Relaxed structures: Sn3CdS4

In Sn3CdS4, a fraction x of the Sn atoms was replaced by Pb. Every composition used one cell of 8 atoms with 3 of these sites, and the atoms and the lattice relaxed.

Sn3CdS4 (Pm-3m), unstable to distortion according to a learned potential, relaxed in r2SCAN (VASP):
{"group": "Pm-3m", "cell": {"a": 5.722}, "sites": [["Cd", "1a", 0, 0, 0], ["S", "1b", 0.5, 0.5, 0.5], ["S", "3d", 0, 0, 0.5], ["Sn", "3c", 0, 0.5, 0.5]]}

Sn3CdS4 (Pm-3m), unstable to distortion according to a learned potential, relaxed in BLYP (SIESTA):
{"group": "Pm-3m", "cell": {"a": 5.936}, "sites": [["Cd", "1a", 0, 0, 0], ["S", "1b", 0.5, 0.5, 0.5], ["S", "3d", 0, 0, 0.5], ["Sn", "3c", 0, 0.5, 0.5]]}

Sn2PbCdS4 (P4/mmm), unstable to distortion according to a learned potential, relaxed in PBEsol (VASP):
{"group": "P4/mmm", "cell": {"a": 5.708, "c": 5.703}, "sites": [["Cd", "1a", 0, 0, 0], ["Pb", "1c", 0.5, 0.5, 0], ["S", "1b", 0, 0, 0.5], ["S", "1d", 0.5, 0.5, 0.5], ["S", "2f", 0, 0.5, 0], ["Sn", "2e", 0, 0.5, 0.5]]}

Sn2PbCdS4 (P4/mmm), unstable to distortion according to a learned potential, relaxed in BLYP (SIESTA):
{"group": "P4/mmm", "cell": {"a": 5.98, "c": 5.979}, "sites": [["Cd", "1a", 0, 0, 0], ["Pb", "1c", 0.5, 0.5, 0], ["S", "1b", 0, 0, 0.5], ["S", "1d", 0.5, 0.5, 0.5], ["S", "2f", 0, 0.5, 0], ["Sn", "2e", 0, 0.5, 0.5]]}

SnPb2CdS4 (P4/mmm), unstable to distortion according to a learned potential, relaxed in PBEsol (VASP):
{"group": "P4/mmm", "cell": {"a": 5.75, "c": 5.751}, "sites": [["Cd", "1a", 0, 0, 0], ["Pb", "2e", 0, 0.5, 0.5], ["S", "1b", 0, 0, 0.5], ["S", "1d", 0.5, 0.5, 0.5], ["S", "2f", 0, 0.5, 0], ["Sn", "1c", 0.5, 0.5, 0]]}

SnPb2CdS4 (P4/mmm), unstable to distortion according to a learned potential, relaxed in BLYP (SIESTA):
{"group": "P4/mmm", "cell": {"a": 6.02, "c": 6.017}, "sites": [["Cd", "1a", 0, 0, 0], ["Pb", "2e", 0, 0.5, 0.5], ["S", "1b", 0, 0, 0.5], ["S", "1d", 0.5, 0.5, 0.5], ["S", "2f", 0, 0.5, 0], ["Sn", "1c", 0.5, 0.5, 0]]}

Pb3CdS4 (Pm-3m), unstable to distortion according to a learned potential, relaxed in PBEsol (VASP):
{"group": "Pm-3m", "cell": {"a": 5.791}, "sites": [["Cd", "1a", 0, 0, 0], ["Pb", "3c", 0, 0.5, 0.5], ["S", "1b", 0.5, 0.5, 0.5], ["S", "3d", 0, 0, 0.5]]}

Pb3CdS4 (Pm-3m), unstable to distortion according to a learned potential, relaxed in BLYP (SIESTA):
{"group": "Pm-3m", "cell": {"a": 6.06}, "sites": [["Cd", "1a", 0, 0, 0], ["Pb", "3c", 0, 0.5, 0.5], ["S", "1b", 0.5, 0.5, 0.5], ["S", "3d", 0, 0, 0.5]]}
